Relaxed structures: Sn

Films of Sn with (100) faces were cut to different thicknesses. Each has the bulk's composition, and bare surfaces. The in-plane lattice was held at the bulk's, and all atoms relaxed.

The (100) surface of Sn (I41/amd), 8.9 Å film, relaxed in PBE (GPAW):
6
Lattice="5.9151 0 0 0 3.219 0 0 0 18.9319" pbc="T T F"
Sn 2.958 0.905 6.654
Sn 0 1.51 6.654
Sn 0 0.052 9.466
Sn 2.958 2.362 9.466
Sn 2.958 0.905 12.278
Sn 0 1.51 12.278

The (100) surface of Sn (I41/amd), 11.9 Å film, relaxed in PBE (GPAW) (doubtful):
8
Lattice="5.9151 0 0 0 3.219 0 0 0 21.8979" pbc="T T F"
Sn 0 0.964 6.61
Sn 2.958 1.45 6.61
Sn 2.958 2.423 9.456
Sn 0 3.21 9.456
Sn 0 0.813 12.442
Sn 2.958 1.601 12.442
Sn 2.958 2.574 15.288
Sn 0 3.06 15.288

The (100) surface of Sn (I41/amd), 14.8 Å film, relaxed in PBE (GPAW):
10
Lattice="5.9151 0 0 0 3.219 0 0 0 24.8638" pbc="T T F"
Sn 0 0.709 6.51
Sn 2.958 1.706 6.51
Sn 0 0.128 9.474
Sn 2.958 2.287 9.474
Sn 0 0.782 12.432
Sn 2.958 1.632 12.432
Sn 0 0.128 15.39
Sn 2.958 2.287 15.39
Sn 0 0.709 18.354
Sn 2.958 1.706 18.354
